Relaxed structures: Nb3Ge

The amount of Li in Nb3Ge was varied, by putting it in place of one Ge atom in cells of 64, 32 and 16 atoms. In each cell the atoms and the lattice relaxed.

Nb3Ge (Pm-3n), relaxed in revTPSS (VASP):
{"group": "Pm-3n", "cell": {"a": 5.142}, "sites": [["Ge", "2a", 0, 0, 0], ["Nb", "6c", 0, 0.5, 0.25]]}

Li substituting for Ge in Nb3Ge (Pm-3n), 6.25% Li, relaxed in r2SCAN (our DFT code):
{"group": "Pm-3", "cell": {"a": 10.295}, "sites": [["Ge", "1b", 0.5, 0.5, 0.5], ["Ge", "3c", 0, 0.5, 0.5], ["Ge", "3d", 0, 0, 0.5], ["Ge", "8i", 0.2505, 0.2505, 0.2505], ["Li", "1a", 0, 0, 0], ["Nb", "12j", 0, 0.2486, 0.3739], ["Nb", "12j", 0, 0.2554, 0.1242], ["Nb", "12k", 0.1236, 0.5, 0.2503], ["Nb", "12k", 0.2501, 0.3761, 0.5]]}

Li substituting for Ge in Nb3Ge (Pm-3n), 6.25% Li, relaxed in PBEsol (our DFT code):
{"group": "Pm-3", "cell": {"a": 10.212}, "sites": [["Ge", "1b", 0.5, 0.5, 0.5], ["Ge", "3c", 0, 0.5, 0.5], ["Ge", "3d", 0, 0, 0.5], ["Ge", "8i", 0.2505, 0.2505, 0.2505], ["Li", "1a", 0, 0, 0], ["Nb", "12j", 0, 0.2488, 0.3738], ["Nb", "12j", 0, 0.2544, 0.1254], ["Nb", "12k", 0.1247, 0.5, 0.2501], ["Nb", "12k", 0.2501, 0.3755, 0.5]]}

Li substituting for Ge in Nb3Ge (Pm-3n), 6.25% Li, relaxed in HISS (our DFT code):
{"group": "Pm-3", "cell": {"a": 10.257}, "sites": [["Ge", "1b", 0.5, 0.5, 0.5], ["Ge", "3c", 0, 0.5, 0.5], ["Ge", "3d", 0, 0, 0.5], ["Ge", "8i", 0.2513, 0.2513, 0.2513], ["Li", "1a", 0, 0, 0], ["Nb", "12j", 0, 0.2465, 0.3707], ["Nb", "12j", 0, 0.2609, 0.1217], ["Nb", "12k", 0.1226, 0.5, 0.2507], ["Nb", "12k", 0.2496, 0.3754, 0.5]]}

Li substituting for Ge in Nb3Ge (Pm-3n), 6.25% Li, relaxed in HSE06 (our DFT code):
{"group": "Pm-3", "cell": {"a": 10.264}, "sites": [["Ge", "1b", 0.5, 0.5, 0.5], ["Ge", "3c", 0, 0.5, 0.5], ["Ge", "3d", 0, 0, 0.5], ["Ge", "8i", 0.2511, 0.2511, 0.2511], ["Li", "1a", 0, 0, 0], ["Nb", "12j", 0, 0.247, 0.3717], ["Nb", "12j", 0, 0.2596, 0.1218], ["Nb", "12k", 0.1219, 0.5, 0.2506], ["Nb", "12k", 0.2496, 0.3768, 0.5]]}

Li substituting for Ge in Nb3Ge (Pm-3n), 12.5% Li, relaxed in r2SCAN (our DFT code):
{"group": "Im-3", "cell": {"a": 10.3}, "sites": [["Ge", "6b", 0, 0, 0.5], ["Ge", "8c", 0.25, 0.25, 0.25], ["Li", "2a", 0, 0, 0], ["Nb", "24g", 0, 0.1248, 0.2546], ["Nb", "24g", 0, 0.374, 0.2488]]}

Li substituting for Ge in Nb3Ge (Pm-3n), 12.5% Li, relaxed in PBEsol (our DFT code):
{"group": "Im-3", "cell": {"a": 10.216}, "sites": [["Ge", "6b", 0, 0, 0.5], ["Ge", "8c", 0.25, 0.25, 0.25], ["Li", "2a", 0, 0, 0], ["Nb", "24g", 0, 0.1252, 0.2539], ["Nb", "24g", 0, 0.3737, 0.2489]]}

Li substituting for Ge in Nb3Ge (Pm-3n), 12.5% Li, relaxed in HISS (our DFT code):
{"group": "Im-3", "cell": {"a": 10.256}, "sites": [["Ge", "6b", 0, 0, 0.5], ["Ge", "8c", 0.25, 0.25, 0.25], ["Li", "2a", 0, 0, 0], ["Nb", "24g", 0, 0.1227, 0.2582], ["Nb", "24g", 0, 0.3744, 0.2475]]}

Li substituting for Ge in Nb3Ge (Pm-3n), 12.5% Li, relaxed in HSE06 (our DFT code):
{"group": "Im-3", "cell": {"a": 10.263}, "sites": [["Ge", "6b", 0, 0, 0.5], ["Ge", "8c", 0.25, 0.25, 0.25], ["Li", "2a", 0, 0, 0], ["Nb", "24g", 0, 0.122, 0.2579], ["Nb", "24g", 0, 0.3748, 0.2476]]}

Li substituting for Ge in Nb3Ge (Pm-3n), 25% Li, relaxed in r2SCAN (our DFT code):
{"group": "Fm-3", "cell": {"a": 10.308}, "sites": [["Ge", "4b", 0, 0, 0.5], ["Ge", "8c", 0.25, 0.25, 0.25], ["Li", "4a", 0, 0, 0], ["Nb", "48h", 0, 0.1258, 0.2541]]}

Li substituting for Ge in Nb3Ge (Pm-3n), 25% Li, relaxed in PBEsol (our DFT code):
{"group": "Fm-3", "cell": {"a": 10.222}, "sites": [["Ge", "4b", 0, 0, 0.5], ["Ge", "8c", 0.25, 0.25, 0.25], ["Li", "4a", 0, 0, 0], ["Nb", "48h", 0, 0.1262, 0.2537]]}

Li substituting for Ge in Nb3Ge (Pm-3n), 25% Li, relaxed in LDA (VASP):
{"group": "Fm-3", "cell": {"a": 10.151}, "sites": [["Ge", "4b", 0, 0, 0.5], ["Ge", "8c", 0.25, 0.25, 0.25], ["Li", "4a", 0, 0, 0], ["Nb", "48h", 0, 0.1262, 0.2534]]}

Li substituting for Ge in Nb3Ge (Pm-3n), 25% Li, relaxed in revTPSS (VASP):
{"group": "Fm-3", "cell": {"a": 10.297}, "sites": [["Ge", "4b", 0, 0, 0.5], ["Ge", "8c", 0.25, 0.25, 0.25], ["Li", "4a", 0, 0, 0], ["Nb", "48h", 0, 0.1258, 0.2539]]}

Li substituting for Ge in Nb3Ge (Pm-3n), 25% Li, relaxed in HISS (our DFT code):
{"group": "Fm-3", "cell": {"a": 10.266}, "sites": [["Ge", "4b", 0, 0, 0.5], ["Ge", "8c", 0.25, 0.25, 0.25], ["Li", "4a", 0, 0, 0], ["Nb", "48h", 0, 0.1241, 0.2566]]}

Li substituting for Ge in Nb3Ge (Pm-3n), 25% Li, relaxed in HSE06 (our DFT code):
{"group": "Fm-3", "cell": {"a": 10.272}, "sites": [["Ge", "4b", 0, 0, 0.5], ["Ge", "8c", 0.25, 0.25, 0.25], ["Li", "4a", 0, 0, 0], ["Nb", "48h", 0, 0.124, 0.2561]]}
